Na2Au2TeSe (Amm2)

This crystal was derived from Ag2Au2SSe (Cm; itself made from AgCuS by substitution) by replacing S by Te, then replacing Ag by Na.

How was it computed?
Structure relaxed by PBE in the program VASP.

Computing times, on virtual CPUs of a shared server
Method | k-points | One run
PBE (VASP) | 9×9×5 | 3.4 min on 1 CPU
One run is the wall time to compute the 6-atom cell from scratch, at fixed geometry with those k-points, plus any analysis of its bands, orbitals and charges, which differs between methods.

An atom moved by 1.1 Å as the cell relaxed, so its bonds may not be those that it was built with.

Where are the atoms?
data_Na2Au2TeSe
_symmetry_space_group_name_H-M 'Amm2'
_symmetry_Int_Tables_number 38
_cell_length_a 8.537
_cell_length_b 4.656
_cell_length_c 7.91
_cell_angle_alpha 90
_cell_angle_beta 90
_cell_angle_gamma 90
loop_
_atom_site_label
_atom_site_fract_x
_atom_site_fract_y
_atom_site_fract_z
Te1 0.5 0 0.3292
Se1 0 0 0.6909
Na1 0.2389 0 0.9971
Au1 0 0 0.3191
Au2 0.5 0 0.6665

What is known of its stability?
The machine-learned potential PET-OMAD-S relaxes the crystal into a higher symmetry, or very nearly so.

What does the calculation predict?
Property | PBE
Formation energy (eV/atom) | −0.541
Volume per atom (Å³) | 26.20

It has no band gap in PBE.